Relaxed structures: CaGe2O5

In CaGe2O5, one Ge atom in 8 (6-fold site) was replaced by Cr, Ni or Nb. All runs used one cell of 32 atoms, in which the atoms and the lattice relaxed.

Cr substituting for Ge (6-fold site) in CaGe2O5 (C2/c), 1 in 8, spin-polarized, relaxed in HSE06:
{"group": "P-1", "cell": {"a": 6.594, "b": 7.707, "c": 7.76, "alpha": 69.24, "beta": 86.57, "gamma": 85.93}, "sites": [["Ca", "2i", 0.1297, 0.0456, 0.7015], ["Ca", "2i", 0.3743, 0.4506, 0.7985], ["Cr", "1d", 0.5, 0, 0], ["Ge", "1g", 0, 0.5, 0.5], ["Ge", "2i", 0.1231, 0.6905, 0.061], ["Ge", "2i", 0.2498, 0.2505, 0.2525], ["Ge", "2i", 0.3756, 0.8082, 0.4403], ["O", "2i", 0.0135, 0.7278, 0.8499], ["O", "2i", 0.0524, 0.3467, 0.7532], ["O", "2i", 0.1251, 0.3072, 0.443], ["O", "2i", 0.1977, 0.9967, 0.4014], ["O", "2i", 0.2319, 0.9021, 0.0173], ["O", "2i", 0.2652, 0.5961, 0.4836], ["O", "2i", 0.3029, 0.5034, 0.0996], ["O", "2i", 0.3755, 0.1882, 0.0618], ["O", "2i", 0.4474, 0.158, 0.7425], ["O", "2i", 0.4823, 0.7702, 0.6535]]}

Cr substituting for Ge (6-fold site) in CaGe2O5 (C2/c), 1 in 8, spin-polarized, relaxed in PBEsol:
{"group": "P-1", "cell": {"a": 6.571, "b": 7.714, "c": 7.763, "alpha": 69.29, "beta": 86.47, "gamma": 85.85}, "sites": [["Ca", "2i", 0.1308, 0.0433, 0.7035], ["Ca", "2i", 0.3755, 0.4512, 0.7965], ["Cr", "1d", 0.5, 0, 0], ["Ge", "1g", 0, 0.5, 0.5], ["Ge", "2i", 0.1233, 0.6905, 0.0615], ["Ge", "2i", 0.2497, 0.2504, 0.2527], ["Ge", "2i", 0.3754, 0.8084, 0.4397], ["O", "2i", 0.0177, 0.7264, 0.8471], ["O", "2i", 0.0567, 0.3465, 0.7534], ["O", "2i", 0.1242, 0.3036, 0.4462], ["O", "2i", 0.1935, 0.9963, 0.4018], ["O", "2i", 0.2287, 0.9051, 0.0196], ["O", "2i", 0.2702, 0.5925, 0.4805], ["O", "2i", 0.3065, 0.5036, 0.0992], ["O", "2i", 0.376, 0.1906, 0.0592], ["O", "2i", 0.444, 0.1572, 0.7432], ["O", "2i", 0.4778, 0.7718, 0.6565]]}

Cr substituting for Ge (6-fold site) in CaGe2O5 (C2/c), 1 in 8, spin-polarized, relaxed in r2SCAN:
{"group": "P-1", "cell": {"a": 6.57, "b": 7.712, "c": 7.766, "alpha": 69.3, "beta": 86.38, "gamma": 85.71}, "sites": [["Ca", "2i", 0.13, 0.044, 0.7029], ["Ca", "2i", 0.3742, 0.4521, 0.7969], ["Cr", "1d", 0.5, 0, 0], ["Ge", "1g", 0, 0.5, 0.5], ["Ge", "2i", 0.1228, 0.6902, 0.0613], ["Ge", "2i", 0.2497, 0.2508, 0.2528], ["Ge", "2i", 0.3755, 0.8083, 0.4402], ["O", "2i", 0.016, 0.7252, 0.849], ["O", "2i", 0.0544, 0.3473, 0.7529], ["O", "2i", 0.1249, 0.306, 0.4442], ["O", "2i", 0.1958, 0.997, 0.4007], ["O", "2i", 0.2288, 0.9031, 0.0196], ["O", "2i", 0.2676, 0.5952, 0.4812], ["O", "2i", 0.3048, 0.5035, 0.1005], ["O", "2i", 0.3745, 0.1903, 0.0606], ["O", "2i", 0.4453, 0.1581, 0.742], ["O", "2i", 0.4796, 0.7725, 0.6546]]}

Cr substituting for Ge (6-fold site) in CaGe2O5 (C2/c), 1 in 8, spin-polarized, relaxed in r2SCAN+rVV10:
{"group": "P-1", "cell": {"a": 6.505, "b": 7.584, "c": 7.858, "alpha": 69.41, "beta": 87.09, "gamma": 84.73}, "sites": [["Ca", "2i", 0.1508, 0.0331, 0.6935], ["Ca", "2i", 0.3531, 0.4634, 0.8065], ["Cr", "1d", 0.5, 0, 0], ["Ge", "1g", 0, 0.5, 0.5], ["Ge", "2i", 0.1228, 0.6947, 0.065], ["Ge", "2i", 0.2495, 0.2506, 0.2527], ["Ge", "2i", 0.3752, 0.8037, 0.4361], ["O", "2i", 0.0226, 0.7061, 0.8562], ["O", "2i", 0.0493, 0.336, 0.751], ["O", "2i", 0.1262, 0.3028, 0.4431], ["O", "2i", 0.1875, 0.9955, 0.3872], ["O", "2i", 0.2291, 0.9113, 0.0049], ["O", "2i", 0.2677, 0.5866, 0.4954], ["O", "2i", 0.3127, 0.5048, 0.1137], ["O", "2i", 0.3715, 0.1934, 0.0612], ["O", "2i", 0.4506, 0.1688, 0.7448], ["O", "2i", 0.4742, 0.7913, 0.6464]]}

Ni substituting for Ge (6-fold site) in CaGe2O5 (C2/c), 1 in 8, relaxed in HSE06:
{"group": "P-1", "cell": {"a": 6.546, "b": 7.625, "c": 7.79, "alpha": 69.21, "beta": 87.05, "gamma": 85.56}, "sites": [["Ca", "2i", 0.11, 0.7107, 0.0546], ["Ca", "2i", 0.3847, 0.7891, 0.4463], ["Ge", "1d", 0.5, 0, 0], ["Ge", "2i", 0.1272, 0.062, 0.6854], ["Ge", "2i", 0.2507, 0.249, 0.2522], ["Ge", "2i", 0.3698, 0.4421, 0.8119], ["Ni", "1g", 0, 0.5, 0.5], ["O", "2i", 0.0141, 0.8487, 0.7382], ["O", "2i", 0.0571, 0.748, 0.3612], ["O", "2i", 0.1207, 0.4454, 0.3036], ["O", "2i", 0.2004, 0.4092, 0.9992], ["O", "2i", 0.2288, 0.0358, 0.898], ["O", "2i", 0.2658, 0.4638, 0.5992], ["O", "2i", 0.3019, 0.0911, 0.5025], ["O", "2i", 0.3795, 0.0563, 0.1925], ["O", "2i", 0.444, 0.7454, 0.1444], ["O", "2i", 0.4808, 0.6564, 0.7576]]}

Ni substituting for Ge (6-fold site) in CaGe2O5 (C2/c), 1 in 8, relaxed in PBEsol:
{"group": "P-1", "cell": {"a": 6.515, "b": 7.589, "c": 7.839, "alpha": 69.34, "beta": 87.27, "gamma": 85.15}, "sites": [["Ca", "2i", 0.1023, 0.7161, 0.0573], ["Ca", "2i", 0.3927, 0.7835, 0.4443], ["Ge", "1d", 0.5, 0, 0], ["Ge", "2i", 0.1277, 0.0603, 0.6842], ["Ge", "2i", 0.2502, 0.249, 0.2527], ["Ge", "2i", 0.3687, 0.4444, 0.8135], ["Ni", "1g", 0, 0.5, 0.5], ["O", "2i", 0.0183, 0.8424, 0.7427], ["O", "2i", 0.063, 0.7493, 0.3651], ["O", "2i", 0.1203, 0.4496, 0.3015], ["O", "2i", 0.1985, 0.4139, 0.0004], ["O", "2i", 0.2238, 0.043, 0.8983], ["O", "2i", 0.2711, 0.4554, 0.5998], ["O", "2i", 0.3035, 0.0862, 0.5021], ["O", "2i", 0.3794, 0.0518, 0.195], ["O", "2i", 0.4391, 0.7442, 0.14], ["O", "2i", 0.4766, 0.6629, 0.7538]]}

Ni substituting for Ge (6-fold site) in CaGe2O5 (C2/c), 1 in 8, relaxed in r2SCAN:
{"group": "P-1", "cell": {"a": 6.519, "b": 7.596, "c": 7.83, "alpha": 69.28, "beta": 87.08, "gamma": 85.14}, "sites": [["Ca", "2i", 0.1039, 0.715, 0.0569], ["Ca", "2i", 0.3913, 0.7846, 0.4447], ["Ge", "1d", 0.5, 0, 0], ["Ge", "2i", 0.1276, 0.0598, 0.6844], ["Ge", "2i", 0.2504, 0.2487, 0.2522], ["Ge", "2i", 0.3698, 0.4443, 0.8138], ["Ni", "1g", 0, 0.5, 0.5], ["O", "2i", 0.0166, 0.8443, 0.7406], ["O", "2i", 0.0605, 0.75, 0.3643], ["O", "2i", 0.1229, 0.4476, 0.3031], ["O", "2i", 0.1999, 0.4121, 0.0001], ["O", "2i", 0.2261, 0.0409, 0.8965], ["O", "2i", 0.2698, 0.4583, 0.6016], ["O", "2i", 0.3021, 0.0877, 0.5018], ["O", "2i", 0.3783, 0.0537, 0.1928], ["O", "2i", 0.4413, 0.7446, 0.1402], ["O", "2i", 0.4784, 0.6608, 0.7565]]}

Ni substituting for Ge (6-fold site) in CaGe2O5 (C2/c), 1 in 8, relaxed in r2SCAN+rVV10:
{"group": "P-1", "cell": {"a": 6.478, "b": 7.555, "c": 7.833, "alpha": 69.31, "beta": 87.2, "gamma": 84.86}, "sites": [["Ca", "2i", 0.1004, 0.7177, 0.0581], ["Ca", "2i", 0.3959, 0.7816, 0.4431], ["Ge", "1d", 0.5, 0, 0], ["Ge", "2i", 0.1278, 0.0584, 0.6833], ["Ge", "2i", 0.2503, 0.2488, 0.2522], ["Ge", "2i", 0.3691, 0.4459, 0.8146], ["Ni", "1g", 0, 0.5, 0.5], ["O", "2i", 0.0183, 0.8414, 0.7419], ["O", "2i", 0.0625, 0.7504, 0.367], ["O", "2i", 0.1237, 0.4491, 0.3034], ["O", "2i", 0.1995, 0.414, 0.0007], ["O", "2i", 0.2244, 0.0442, 0.8952], ["O", "2i", 0.2713, 0.4543, 0.6029], ["O", "2i", 0.3022, 0.0858, 0.5012], ["O", "2i", 0.3774, 0.0524, 0.1928], ["O", "2i", 0.4399, 0.7441, 0.1376], ["O", "2i", 0.4766, 0.6636, 0.7555]]}

Nb substituting for Ge (6-fold site) in CaGe2O5 (C2/c), 1 in 8, spin-polarized, relaxed in HSE06:
{"group": "P-1", "cell": {"a": 6.621, "b": 7.713, "c": 7.935, "alpha": 69.11, "beta": 87.74, "gamma": 84.93}, "sites": [["Ca", "2i", 0.1407, 0.0413, 0.6914], ["Ca", "2i", 0.3535, 0.4656, 0.8077], ["Ge", "1g", 0, 0.5, 0.5], ["Ge", "2i", 0.1141, 0.6901, 0.0626], ["Ge", "2i", 0.2478, 0.2582, 0.254], ["Ge", "2i", 0.372, 0.8045, 0.4431], ["Nb", "1d", 0.5, 0, 0], ["O", "2i", 0.0185, 0.6988, 0.8548], ["O", "2i", 0.0499, 0.3396, 0.7519], ["O", "2i", 0.1322, 0.3086, 0.4441], ["O", "2i", 0.1936, 0.9998, 0.3917], ["O", "2i", 0.2168, 0.903, 0.9985], ["O", "2i", 0.2563, 0.5957, 0.5015], ["O", "2i", 0.3082, 0.5087, 0.1151], ["O", "2i", 0.3608, 0.1971, 0.0671], ["O", "2i", 0.4535, 0.1735, 0.7309], ["O", "2i", 0.4784, 0.7822, 0.6503]]}

Nb substituting for Ge (6-fold site) in CaGe2O5 (C2/c), 1 in 8, spin-polarized, relaxed in PBEsol:
{"group": "P-1", "cell": {"a": 6.574, "b": 7.71, "c": 7.987, "alpha": 69.11, "beta": 88.06, "gamma": 84.58}, "sites": [["Ca", "2i", 0.15, 0.0349, 0.6876], ["Ca", "2i", 0.3461, 0.4702, 0.8105], ["Ge", "1g", 0, 0.5, 0.5], ["Ge", "2i", 0.1146, 0.6909, 0.0641], ["Ge", "2i", 0.2476, 0.2575, 0.2542], ["Ge", "2i", 0.3705, 0.8028, 0.4415], ["Nb", "1d", 0.5, 0, 0], ["O", "2i", 0.0256, 0.6934, 0.8544], ["O", "2i", 0.0517, 0.334, 0.7522], ["O", "2i", 0.1317, 0.3039, 0.4463], ["O", "2i", 0.1862, 0.9992, 0.387], ["O", "2i", 0.2208, 0.906, 0.9937], ["O", "2i", 0.2625, 0.5877, 0.5051], ["O", "2i", 0.3141, 0.5083, 0.1189], ["O", "2i", 0.358, 0.1998, 0.0638], ["O", "2i", 0.4548, 0.1712, 0.7364], ["O", "2i", 0.4724, 0.7908, 0.6497]]}

Nb substituting for Ge (6-fold site) in CaGe2O5 (C2/c), 1 in 8, spin-polarized, relaxed in r2SCAN:
{"group": "P-1", "cell": {"a": 6.593, "b": 7.7, "c": 7.955, "alpha": 69.2, "beta": 87.87, "gamma": 84.58}, "sites": [["Ca", "2i", 0.1457, 0.0375, 0.6907], ["Ca", "2i", 0.3499, 0.4688, 0.8088], ["Ge", "1g", 0, 0.5, 0.5], ["Ge", "2i", 0.1132, 0.691, 0.0638], ["Ge", "2i", 0.2473, 0.2582, 0.2544], ["Ge", "2i", 0.3716, 0.8033, 0.442], ["Nb", "1d", 0.5, 0, 0], ["O", "2i", 0.0219, 0.6955, 0.855], ["O", "2i", 0.0516, 0.3379, 0.7515], ["O", "2i", 0.1315, 0.3066, 0.4448], ["O", "2i", 0.1907, 0.9997, 0.3887], ["O", "2i", 0.2148, 0.9049, 0.9983], ["O", "2i", 0.2587, 0.5926, 0.5018], ["O", "2i", 0.3101, 0.5089, 0.118], ["O", "2i", 0.3599, 0.1992, 0.0664], ["O", "2i", 0.4527, 0.1748, 0.7313], ["O", "2i", 0.4756, 0.7866, 0.6494]]}

Nb substituting for Ge (6-fold site) in CaGe2O5 (C2/c), 1 in 8, spin-polarized, relaxed in r2SCAN+rVV10:
{"group": "P-1", "cell": {"a": 6.556, "b": 7.669, "c": 7.947, "alpha": 69.24, "beta": 87.92, "gamma": 84.39}, "sites": [["Ca", "2i", 0.1481, 0.0351, 0.6905], ["Ca", "2i", 0.3484, 0.4705, 0.8088], ["Ge", "1g", 0, 0.5, 0.5], ["Ge", "2i", 0.1126, 0.6916, 0.0646], ["Ge", "2i", 0.2471, 0.2581, 0.2544], ["Ge", "2i", 0.3717, 0.8027, 0.4413], ["Nb", "1d", 0.5, 0, 0], ["O", "2i", 0.0239, 0.6934, 0.8553], ["O", "2i", 0.0526, 0.3371, 0.7511], ["O", "2i", 0.1307, 0.3053, 0.4451], ["O", "2i", 0.1891, 0.9996, 0.3868], ["O", "2i", 0.213, 0.9066, 0.9987], ["O", "2i", 0.2607, 0.5906, 0.5014], ["O", "2i", 0.3114, 0.5091, 0.12], ["O", "2i", 0.3593, 0.2006, 0.0656], ["O", "2i", 0.4518, 0.1755, 0.7315], ["O", "2i", 0.4738, 0.7896, 0.649]]}
